Crystal record: TaWSe4 (P2/m)

TaWSe4 was built from TaPtS4 (P2/m; itself made from PtSe2 by substitution) by replacing S by Se, then replacing Pt by W.

Structure relaxed by rev-vdW-DF2 in the program VASP.

Computing times, on virtual CPUs of a shared server
Method | k-points | One run
rev-vdW-DF2 (VASP) | 6×10×6 | 2.6 min on 4 CPUs
r2SCAN+rVV10 (VASP) | 6×10×6 | 8.2 min on 2 CPUs
One run is the wall time to compute the 6-atom cell from scratch, at fixed geometry with those k-points, plus any analysis of its bands, orbitals and charges, which differs between methods.

A machine-learned potential finds that this structure, once disturbed, distorts and gains at least 63 meV per atom. The density of states is a broadened average over interpolated bands, and can be 20% or more from the value at the Fermi level itself.

The crystal is monoclinic (P2/m). Its primitive cell in extended XYZ format, in Å:
6
Lattice="6.388 0 0.0098 0 3.3908 0 0.0186 0 5.8557" pbc="T T T"
Se 1.69 1.695 4.901
Se 4.701 0 3.93
Se 1.706 0 1.935
Se 4.717 1.695 0.965
Ta 0.009 1.695 2.928
W 0 0 0

Property | rev-vdW-DF2
Formation energy (eV/atom) | −0.543
Volume per atom (Å³) | 21.14
Density of states at E_F (states/eV per atom) | 0.50

It has no band gap in rev-vdW-DF2, and the states at the Fermi level are mainly W d, Se p and Ta d.